Relaxed structures: ZnSe

Films of ZnSe with (110) faces were cut to different thicknesses. Each has the bulk's composition, and bare surfaces. The in-plane lattice was held at the bulk's, and all atoms relaxed.

The (110) surface of ZnSe (F-43m), 6.0 Å film, relaxed in r2SCAN (VASP):
6
Lattice="5.6651 0 0 0 4.0058 0 0 0 16.9817" pbc="T T F"
Se 1.442 0 6.344
Zn 2.606 2.003 6.9
Zn 0.226 0 8.491
Se 4.424 2.003 8.491
Zn 2.606 2.003 10.082
Se 1.442 0 10.637

The (110) surface of ZnSe (F-43m), 8.0 Å film, relaxed in r2SCAN (VASP):
8
Lattice="5.6651 0 0 0 4.0058 0 0 0 18.9725" pbc="T T F"
Se 1.447 0 6.298
Zn 2.554 2.003 6.981
Zn 0.13 0 8.334
Se 4.367 2.003 8.548
Se 1.535 0 10.424
Zn 2.962 2.003 10.638
Zn 5.386 0 11.991
Se 4.28 2.003 12.675

The (110) surface of ZnSe (F-43m), 10.0 Å film, relaxed in r2SCAN (VASP):
10
Lattice="5.6651 0 0 0 4.0058 0 0 0 20.9634" pbc="T T F"
Se 1.399 0 6.319
Zn 2.523 2.003 6.944
Zn 0.126 0 8.401
Se 4.359 2.003 8.485
Se 1.492 0 10.482
Zn 2.935 2.003 10.482
Se 4.359 2.003 12.478
Zn 0.126 0 12.563
Zn 2.523 2.003 14.02
Se 1.399 0 14.644

The (110) surface of ZnSe (F-43m), 11.9 Å film, relaxed in r2SCAN (VASP):
12
Lattice="5.6651 0 0 0 4.0058 0 0 0 22.9542" pbc="T T F"
Se 1.397 0 6.289
Zn 2.512 2.003 6.947
Zn 0.101 0 8.349
Se 4.339 2.003 8.502
Se 1.483 0 10.43
Zn 2.913 2.003 10.524
Zn 0.081 0 12.43
Se 4.316 2.003 12.525
Se 1.506 0 14.452
Zn 2.934 2.003 14.605
Zn 5.345 0 16.007
Se 4.23 2.003 16.665
